CsRbIn2Br6 (Cm)

This crystal was built from CsInBr3 (Imm2) by replacing 50% of the Cs by Rb in an ordered pattern.

How was it computed?
The geometry is from r2SCAN (our DFT code, 500 eV cutoff) under symmetry constraints. Single-point runs followed with the hybrid HSE06 (VASP). Values from PBEsol (our DFT code) follow a separate relaxation.

Computing times, on virtual CPUs of a shared AMD EPYC server
Method | k-points | One run
r2SCAN (our DFT code) | 5×5×5 | 2.9 min on 1 CPU
PBEsol (our DFT code) | 5×5×5 | 1.7 min on 1 CPU
r2SCAN+rVV10 (VASP) | 5×5×5 | not given
MS0 (VASP) | 5×5×5 | not given
HSE06 (VASP) | 3×3×3 | not given
DD-RSH-CAM (our DFT code) | 3×3×3 | 1.9 min on 2 CPUs
One run is the wall time to compute the 10-atom cell from scratch, at fixed geometry with those k-points, plus any analysis of its bands, orbitals and charges, which differs between methods. One run of DD-RSH-CAM (our DFT code) leaves out the run for its permittivity.

The formation energy's elemental references include the Br2 molecule.

Where are the atoms?
The crystal is monoclinic, Cm (No. 8), with a = 15.772 Å, b = 9.224 Å, c = 6.477 Å, β = 113.4°. Its sites are Br 4b (0.0053, 0.267, 0.988), 4b (0.1448, 0.209, 0.632), 4b (0.3502, 0.275, 0.338); In 4b (0.0014, 0.350, 0.367); Rb 2a (0.1760, 0, 0.177); Cs 2a (0.8205, 0, 0.813). Cs has 8 Br at 3.64 to 3.89 Å; Rb has 8 Br at 3.49 to 3.88 Å.

What does the calculation predict?
Band gap (eV): r2SCAN gives 3.09, HSE06 gives 3.60, PBEsol gives 2.62
Formation energy (eV/atom): r2SCAN gives −1.521, PBEsol gives −1.327
Volume per atom (Å³): r2SCAN gives 43.22, PBEsol gives 41.84
Mean static permittivity: r2SCAN gives 5.3
Bulk modulus (GPa): PBEsol gives 6
Harmonic-mean electron mass (m_e): r2SCAN gives 1.217, PBEsol gives 1.114

In r2SCAN the gap is direct; the valence edge is mainly Br p; the conduction edge is mainly In s and Br p. The hybrid DD-RSH-CAM in our DFT code disagrees on the band gap, giving 5.24 eV.

What is known of its stability?
At 0 K, r2SCAN finds no imaginary vibration at the zone centre, though PBEsol finds a vibration that is very soft or unstable.